Relaxed structures: Tl4MnSnF12

Hydrostatic pressure was applied to Tl4MnSnF12. The atoms and the lattice relaxed at each pressure.

Tl4MnSnF12 (R-3m), spin-polarized, unstable to distortion according to a learned potential, relaxed in PBEsol (GPAW):
{"group": "R-3m", "cell": {"a": 6.03, "c": 29.514}, "sites": [["F", "18h", 0.0249, 0.5124, 0.6277], ["F", "18h", 0.0482, 0.5241, 0.1311], ["Mn", "3b", 0, 0, 0.5], ["Sn", "3a", 0, 0, 0], ["Tl", "6c", 0, 0, 0.1268], ["Tl", "6c", 0, 0, 0.3773]]}

Tl4MnSnF12 (R-3m), at 2 GPa, spin-polarized, relaxed in PBEsol (GPAW):
{"group": "R-3m", "cell": {"a": 5.886, "c": 28.766}, "sites": [["F", "18h", 0.0177, 0.5089, 0.6267], ["F", "18h", 0.0416, 0.5208, 0.1302], ["Mn", "3b", 0, 0, 0.5], ["Sn", "3a", 0, 0, 0], ["Tl", "6c", 0, 0, 0.1269], ["Tl", "6c", 0, 0, 0.3768]]}

Tl4MnSnF12 (R-3m), at 4 GPa, spin-polarized, relaxed in PBEsol (GPAW):
{"group": "R-3m", "cell": {"a": 5.788, "c": 28.231}, "sites": [["F", "18h", 0.0127, 0.5064, 0.626], ["F", "18h", 0.037, 0.5185, 0.1296], ["Mn", "3b", 0, 0, 0.5], ["Sn", "3a", 0, 0, 0], ["Tl", "6c", 0, 0, 0.1269], ["Tl", "6c", 0, 0, 0.3765]]}

Tl4MnSnF12 (R-3m), at 6 GPa, spin-polarized, relaxed in PBEsol (GPAW):
{"group": "R-3m", "cell": {"a": 5.709, "c": 27.84}, "sites": [["F", "18h", 0.0087, 0.5044, 0.6255], ["F", "18h", 0.0333, 0.5166, 0.1291], ["Mn", "3b", 0, 0, 0.5], ["Sn", "3a", 0, 0, 0], ["Tl", "6c", 0, 0, 0.1269], ["Tl", "6c", 0, 0, 0.3764]]}

Tl4MnSnF12 (R-3m), at 8 GPa, spin-polarized, relaxed in PBEsol (GPAW):
{"group": "R-3m", "cell": {"a": 5.644, "c": 27.508}, "sites": [["F", "18h", 0.0054, 0.5027, 0.625], ["F", "18h", 0.0302, 0.5151, 0.1287], ["Mn", "3b", 0, 0, 0.5], ["Sn", "3a", 0, 0, 0], ["Tl", "6c", 0, 0, 0.1269], ["Tl", "6c", 0, 0, 0.3763]]}
